Relaxed structures: In2GaAlN4

In In2GaAlN4, a fraction x of the N atoms was replaced by As. Every composition used one cell of 8 atoms with 4 of these sites, and the atoms and the lattice relaxed.

In2GaAlAsN3 (Pm), relaxed in PBE (VASP):
{"group": "Pm", "cell": {"a": 5.815, "b": 3.536, "c": 6.285, "beta": 91.47}, "sites": [["Al", "1b", 0.9713, 0.5, 0.213], ["As", "1b", 0.1221, 0.5, 0.8475], ["Ga", "1a", 0.9807, 0, 0.6226], ["In", "1a", 0.4813, 0, 0.3282], ["In", "1b", 0.5672, 0.5, 0.8345], ["N", "1a", 0.0865, 0, 0.3244], ["N", "1a", 0.6457, 0, 0.6458], ["N", "1b", 0.6451, 0.5, 0.1839]]}

In2GaAlAsN3 (Pm), relaxed in LDA (CP2K):
{"group": "Pm", "cell": {"a": 5.712, "b": 3.477, "c": 6.167, "beta": 91.55}, "sites": [["Al", "1b", 0.972, 0.5, 0.2129], ["As", "1b", 0.1217, 0.5, 0.8472], ["Ga", "1a", 0.9821, 0, 0.6229], ["In", "1a", 0.4798, 0, 0.3279], ["In", "1b", 0.5665, 0.5, 0.8347], ["N", "1a", 0.0879, 0, 0.324], ["N", "1a", 0.6457, 0, 0.6457], ["N", "1b", 0.6443, 0.5, 0.1846]]}

In2GaAlAs2N2 (Pm), relaxed in PBE (VASP):
{"group": "Pm", "cell": {"a": 6.189, "b": 3.79, "c": 6.565, "beta": 91.22}, "sites": [["Al", "1b", 0.9622, 0.5, 0.8767], ["As", "1a", 0.1138, 0, 0.6759], ["As", "1a", 0.6386, 0, 0.3281], ["Ga", "1a", 0.0308, 0, 0.2883], ["In", "1a", 0.5431, 0, 0.7092], ["In", "1b", 0.4548, 0.5, 0.1258], ["N", "1b", 0.1, 0.5, 0.1426], ["N", "1b", 0.6566, 0.5, 0.8534]]}

In2GaAlAs2N2 (Pm), relaxed in LDA (CP2K):
{"group": "Pm", "cell": {"a": 6.083, "b": 3.703, "c": 6.436, "beta": 91.19}, "sites": [["Al", "1b", 0.9626, 0.5, 0.8752], ["As", "1a", 0.1131, 0, 0.6731], ["As", "1a", 0.6409, 0, 0.33], ["Ga", "1a", 0.032, 0, 0.2869], ["In", "1a", 0.5404, 0, 0.7097], ["In", "1b", 0.455, 0.5, 0.1277], ["N", "1b", 0.1002, 0.5, 0.1432], ["N", "1b", 0.6558, 0.5, 0.8542]]}

In2GaAlAs3N (Pm), relaxed in PBE (VASP):
{"group": "Pm", "cell": {"a": 6.509, "b": 3.997, "c": 6.966, "beta": 90.29}, "sites": [["Al", "1b", 0.9346, 0.5, 0.8305], ["As", "1a", 0.1038, 0, 0.6838], ["As", "1a", 0.644, 0, 0.3393], ["As", "1b", 0.1136, 0.5, 0.1489], ["Ga", "1a", 0.0212, 0, 0.3367], ["In", "1a", 0.521, 0, 0.7036], ["In", "1b", 0.5183, 0.5, 0.1266], ["N", "1b", 0.6436, 0.5, 0.8308]]}

In2GaAlAs3N (Pm), relaxed in LDA (CP2K):
{"group": "Pm", "cell": {"a": 6.381, "b": 3.912, "c": 6.819, "beta": 90.34}, "sites": [["Al", "1b", 0.9347, 0.5, 0.8297], ["As", "1a", 0.1048, 0, 0.6838], ["As", "1a", 0.645, 0, 0.3399], ["As", "1b", 0.1133, 0.5, 0.1488], ["Ga", "1a", 0.0225, 0, 0.337], ["In", "1a", 0.5202, 0, 0.7039], ["In", "1b", 0.5175, 0.5, 0.1271], ["N", "1b", 0.642, 0.5, 0.8298]]}

In2GaAlAs4 (Pm), relaxed in LDA (CP2K):
{"group": "Pm", "cell": {"a": 6.794, "b": 4.113, "c": 7.122, "beta": 90.02}, "sites": [["Al", "1b", 0.0006, 0.5, 0.1671], ["As", "1a", 0.1109, 0, 0.3329], ["As", "1a", 0.6409, 0, 0.6665], ["As", "1b", 0.1115, 0.5, 0.8336], ["As", "1b", 0.642, 0.5, 0.167], ["Ga", "1a", 0.0004, 0, 0.6663], ["In", "1a", 0.4965, 0, 0.3332], ["In", "1b", 0.4971, 0.5, 0.8334]]}
